Relaxed structures: SrAu2In

In SrAu2In, every In atom was replaced by Ga, Cd or Sn. Each began in the structure of SrAu2In, and the atoms and the lattice relaxed within its symmetry.

SrAu2In (R-3m), relaxed in LDA (VASP):
{"group": "R-3m", "cell": {"a": 4.691, "c": 14.926}, "sites": [["Au", "6c", 0, 0, 0.2109], ["In", "3b", 0, 0, 0.5], ["Sr", "3a", 0, 0, 0]]}

SrAu2In (R-3m), relaxed in SOGGA11 (VASP):
{"group": "R-3m", "cell": {"a": 4.787, "c": 16.711}, "sites": [["Au", "6c", 0, 0, 0.1988], ["In", "3b", 0, 0, 0.5], ["Sr", "3a", 0, 0, 0]]}

SrAu2In (R-3m), relaxed in SCAN (VASP):
{"group": "R-3m", "cell": {"a": 4.697, "c": 15.663}, "sites": [["Au", "6c", 0, 0, 0.2085], ["In", "3b", 0, 0, 0.5], ["Sr", "3a", 0, 0, 0]]}

SrAu2In (R-3m), relaxed in HSE06 (our DFT code):
{"group": "R-3m", "cell": {"a": 4.76, "c": 15.805}, "sites": [["Au", "6c", 0, 0, 0.2075], ["In", "3b", 0, 0, 0.5], ["Sr", "3a", 0, 0, 0]]}

SrAu2Ga (R-3m), relaxed in LDA (VASP):
{"group": "R-3m", "cell": {"a": 4.453, "c": 15.652}, "sites": [["Au", "6c", 0, 0, 0.2055], ["Ga", "3b", 0, 0, 0.5], ["Sr", "3a", 0, 0, 0]]}

SrAu2Ga (R-3m), relaxed in SOGGA11 (VASP):
{"group": "R-3m", "cell": {"a": 4.541, "c": 16.969}, "sites": [["Au", "6c", 0, 0, 0.1987], ["Ga", "3b", 0, 0, 0.5], ["Sr", "3a", 0, 0, 0]]}

SrAu2Ga (R-3m), relaxed in SCAN (VASP):
{"group": "R-3m", "cell": {"a": 4.452, "c": 16.212}, "sites": [["Au", "6c", 0, 0, 0.2041], ["Ga", "3b", 0, 0, 0.5], ["Sr", "3a", 0, 0, 0]]}

SrAu2Ga (R-3m), relaxed in HSE06 (our DFT code):
{"group": "R-3m", "cell": {"a": 4.538, "c": 16.253}, "sites": [["Au", "6c", 0, 0, 0.2029], ["Ga", "3b", 0, 0, 0.5], ["Sr", "3a", 0, 0, 0]]}

SrAu2Cd (R-3m), relaxed in PBEsol (our DFT code):
{"group": "R-3m", "cell": {"a": 4.729, "c": 14.969}, "sites": [["Au", "6c", 0, 0, 0.2098], ["Cd", "3b", 0, 0, 0.5], ["Sr", "3a", 0, 0, 0]]}

SrAu2Cd (R-3m), relaxed in LDA (VASP):
{"group": "R-3m", "cell": {"a": 4.688, "c": 14.716}, "sites": [["Au", "6c", 0, 0, 0.2107], ["Cd", "3b", 0, 0, 0.5], ["Sr", "3a", 0, 0, 0]]}

SrAu2Cd (R-3m), relaxed in SOGGA11 (VASP):
{"group": "R-3m", "cell": {"a": 4.816, "c": 16.335}, "sites": [["Au", "6c", 0, 0, 0.1984], ["Cd", "3b", 0, 0, 0.5], ["Sr", "3a", 0, 0, 0]]}

SrAu2Cd (R-3m), relaxed in SCAN (VASP):
{"group": "R-3m", "cell": {"a": 4.729, "c": 15.254}, "sites": [["Au", "6c", 0, 0, 0.2102], ["Cd", "3b", 0, 0, 0.5], ["Sr", "3a", 0, 0, 0]]}

SrAu2Cd (R-3m), relaxed in HSE06 (our DFT code):
{"group": "R-3m", "cell": {"a": 4.807, "c": 15.256}, "sites": [["Au", "6c", 0, 0, 0.2091], ["Cd", "3b", 0, 0, 0.5], ["Sr", "3a", 0, 0, 0]]}

SrAu2Sn (R-3m), relaxed in PBEsol (our DFT code):
{"group": "R-3m", "cell": {"a": 4.727, "c": 15.371}, "sites": [["Au", "6c", 0, 0, 0.2127], ["Sn", "3b", 0, 0, 0.5], ["Sr", "3a", 0, 0, 0]]}

SrAu2Sn (R-3m), relaxed in LDA (VASP):
{"group": "R-3m", "cell": {"a": 4.684, "c": 15.138}, "sites": [["Au", "6c", 0, 0, 0.2135], ["Sn", "3b", 0, 0, 0.5], ["Sr", "3a", 0, 0, 0]]}

SrAu2Sn (R-3m), relaxed in SOGGA11 (VASP):
{"group": "R-3m", "cell": {"a": 4.749, "c": 16.844}, "sites": [["Au", "6c", 0, 0, 0.2042], ["Sn", "3b", 0, 0, 0.5], ["Sr", "3a", 0, 0, 0]]}

SrAu2Sn (R-3m), relaxed in SCAN (VASP):
{"group": "R-3m", "cell": {"a": 4.641, "c": 16.218}, "sites": [["Au", "6c", 0, 0, 0.2131], ["Sn", "3b", 0, 0, 0.5], ["Sr", "3a", 0, 0, 0]]}

SrAu2Sn (R-3m), relaxed in HSE06 (our DFT code):
{"group": "R-3m", "cell": {"a": 4.752, "c": 15.88}, "sites": [["Au", "6c", 0, 0, 0.2101], ["Sn", "3b", 0, 0, 0.5], ["Sr", "3a", 0, 0, 0]]}

SrAu2Cd (R-3m), held on the lattice of SrAu2In, relaxed in r2SCAN (our DFT code):
{"group": "R-3m", "cell": {"a": 4.76, "c": 15.494}, "sites": [["Au", "6c", 0, 0, 0.2105], ["Cd", "3b", 0, 0, 0.5], ["Sr", "3a", 0, 0, 0]]}

SrAu2Cd (R-3m), held on the lattice of SrAu2In, relaxed in PBEsol (our DFT code):
{"group": "R-3m", "cell": {"a": 4.734, "c": 15.155}, "sites": [["Au", "6c", 0, 0, 0.2087], ["Cd", "3b", 0, 0, 0.5], ["Sr", "3a", 0, 0, 0]]}

SrAu2Cd (R-3m), held on the lattice of SrAu2In, relaxed in LDA (VASP):
{"group": "R-3m", "cell": {"a": 4.691, "c": 14.919}, "sites": [["Au", "6c", 0, 0, 0.2094], ["Cd", "3b", 0, 0, 0.5], ["Sr", "3a", 0, 0, 0]]}

SrAu2Cd (R-3m), held on the lattice of SrAu2In, relaxed in SOGGA11 (VASP):
{"group": "R-3m", "cell": {"a": 4.787, "c": 16.712}, "sites": [["Au", "6c", 0, 0, 0.1979], ["Cd", "3b", 0, 0, 0.5], ["Sr", "3a", 0, 0, 0]]}

SrAu2Cd (R-3m), held on the lattice of SrAu2In, relaxed in SCAN (VASP):
{"group": "R-3m", "cell": {"a": 4.696, "c": 15.671}, "sites": [["Au", "6c", 0, 0, 0.2096], ["Cd", "3b", 0, 0, 0.5], ["Sr", "3a", 0, 0, 0]]}

SrAu2Cd (R-3m), held on the lattice of SrAu2In, relaxed in HSE06 (our DFT code):
{"group": "R-3m", "cell": {"a": 4.76, "c": 15.807}, "sites": [["Au", "6c", 0, 0, 0.2073], ["Cd", "3b", 0, 0, 0.5], ["Sr", "3a", 0, 0, 0]]}
